Relaxed structures: GePbCSn

In GePbCSn, every Ge atom was replaced by Ti, Hf or Pt. Each began in the structure of GePbCSn, and the atoms and the lattice relaxed within its symmetry.

GePbCSn (P3m1), unstable to distortion according to a learned potential, relaxed in PBE (VASP):
{"group": "P3m1", "cell": {"a": 3.66, "c": 16.243}, "sites": [["C", "1a", 0, 0, 0.2238], ["C", "1c", "2/3", "1/3", 0.0451], ["Ge", "1b", "1/3", "2/3", 0.8143], ["Ge", "1c", "2/3", "1/3", 0.4666], ["Pb", "1b", "1/3", "2/3", 0.9901], ["Pb", "1c", "2/3", "1/3", 0.6746], ["Sn", "1a", 0, 0, 0.3591], ["Sn", "1c", "2/3", "1/3", 0.1785]]}

GePbCSn (P3m1), unstable to distortion according to a learned potential, relaxed in r2SCAN (VASP):
{"group": "P3m1", "cell": {"a": 3.678, "c": 16.083}, "sites": [["C", "1a", 0, 0, 0.221], ["C", "1c", "2/3", "1/3", 0.0425], ["Ge", "1b", "1/3", "2/3", 0.8147], ["Ge", "1c", "2/3", "1/3", 0.4615], ["Pb", "1b", "1/3", "2/3", 0.9883], ["Pb", "1c", "2/3", "1/3", 0.6892], ["Sn", "1a", 0, 0, 0.3576], ["Sn", "1c", "2/3", "1/3", 0.1772]]}

TiPbCSn (P3m1), spin-polarized, unstable to distortion according to a learned potential, relaxed in PBE (VASP):
{"group": "P3m1", "cell": {"a": 3.478, "c": 16.373}, "sites": [["C", "1a", 0, 0, 0.229], ["C", "1c", "2/3", "1/3", 0.0479], ["Pb", "1b", "1/3", "2/3", 0.9811], ["Pb", "1c", "2/3", "1/3", 0.6608], ["Sn", "1a", 0, 0, 0.3611], ["Sn", "1c", "2/3", "1/3", 0.1788], ["Ti", "1b", "1/3", "2/3", 0.8039], ["Ti", "1c", "2/3", "1/3", 0.4894]]}

TiPbCSn (P3m1), spin-polarized, unstable to distortion according to a learned potential, relaxed in r2SCAN (VASP):
{"group": "P3m1", "cell": {"a": 3.467, "c": 16.289}, "sites": [["C", "1a", 0, 0, 0.2294], ["C", "1c", "2/3", "1/3", 0.0483], ["Pb", "1b", "1/3", "2/3", 0.981], ["Pb", "1c", "2/3", "1/3", 0.6602], ["Sn", "1a", 0, 0, 0.3613], ["Sn", "1c", "2/3", "1/3", 0.1792], ["Ti", "1b", "1/3", "2/3", 0.8032], ["Ti", "1c", "2/3", "1/3", 0.4894]]}

HfPbCSn (P3m1), unstable to distortion according to a learned potential, relaxed in PBE (VASP):
{"group": "P3m1", "cell": {"a": 3.458, "c": 17.035}, "sites": [["C", "1a", 0, 0, 0.2262], ["C", "1c", "2/3", "1/3", 0.0518], ["Hf", "1b", "1/3", "2/3", 0.81], ["Hf", "1c", "2/3", "1/3", 0.487], ["Pb", "1b", "1/3", "2/3", 0.9872], ["Pb", "1c", "2/3", "1/3", 0.6598], ["Sn", "1a", 0, 0, 0.3528], ["Sn", "1c", "2/3", "1/3", 0.1773]]}

HfPbCSn (P3m1), unstable to distortion according to a learned potential, relaxed in r2SCAN (VASP):
{"group": "P3m1", "cell": {"a": 3.445, "c": 16.931}, "sites": [["C", "1a", 0, 0, 0.2268], ["C", "1c", "2/3", "1/3", 0.0521], ["Hf", "1b", "1/3", "2/3", 0.8089], ["Hf", "1c", "2/3", "1/3", 0.4871], ["Pb", "1b", "1/3", "2/3", 0.9864], ["Pb", "1c", "2/3", "1/3", 0.6597], ["Sn", "1a", 0, 0, 0.3533], ["Sn", "1c", "2/3", "1/3", 0.1777]]}

PtPbCSn (P3m1), unstable to distortion according to a learned potential, relaxed in PBE (VASP):
{"group": "P3m1", "cell": {"a": 3.709, "c": 14.626}, "sites": [["C", "1a", 0, 0, 0.2332], ["C", "1c", "2/3", "1/3", 0.0354], ["Pb", "1b", "1/3", "2/3", 0.9749], ["Pb", "1c", "2/3", "1/3", 0.6726], ["Pt", "1b", "1/3", "2/3", 0.7871], ["Pt", "1c", "2/3", "1/3", 0.4826], ["Sn", "1a", 0, 0, 0.383], ["Sn", "1c", "2/3", "1/3", 0.1833]]}

PtPbCSn (P3m1), unstable to distortion according to a learned potential, relaxed in r2SCAN (VASP):
{"group": "P3m1", "cell": {"a": 3.686, "c": 14.456}, "sites": [["C", "1a", 0, 0, 0.234], ["C", "1c", "2/3", "1/3", 0.0352], ["Pb", "1b", "1/3", "2/3", 0.9732], ["Pb", "1c", "2/3", "1/3", 0.6728], ["Pt", "1b", "1/3", "2/3", 0.7855], ["Pt", "1c", "2/3", "1/3", 0.4828], ["Sn", "1a", 0, 0, 0.3847], ["Sn", "1c", "2/3", "1/3", 0.1838]]}

HfPbCSn (P3m1), held on the lattice of GePbCSn, relaxed in PBE (VASP):
{"group": "P3m1", "cell": {"a": 3.66, "c": 16.242}, "sites": [["C", "1a", 0, 0, 0.2224], ["C", "1c", "2/3", "1/3", 0.0469], ["Hf", "1b", "1/3", "2/3", 0.8095], ["Hf", "1c", "2/3", "1/3", 0.4868], ["Pb", "1b", "1/3", "2/3", 0.9903], ["Pb", "1c", "2/3", "1/3", 0.6632], ["Sn", "1a", 0, 0, 0.3547], ["Sn", "1c", "2/3", "1/3", 0.1782]]}

HfPbCSn (P3m1), held on the lattice of GePbCSn, relaxed in r2SCAN (VASP):
{"group": "P3m1", "cell": {"a": 3.679, "c": 16.084}, "sites": [["C", "1a", 0, 0, 0.2221], ["C", "1c", "2/3", "1/3", 0.0468], ["Hf", "1b", "1/3", "2/3", 0.8088], ["Hf", "1c", "2/3", "1/3", 0.4866], ["Pb", "1b", "1/3", "2/3", 0.9906], ["Pb", "1c", "2/3", "1/3", 0.6634], ["Sn", "1a", 0, 0, 0.3551], ["Sn", "1c", "2/3", "1/3", 0.1786]]}
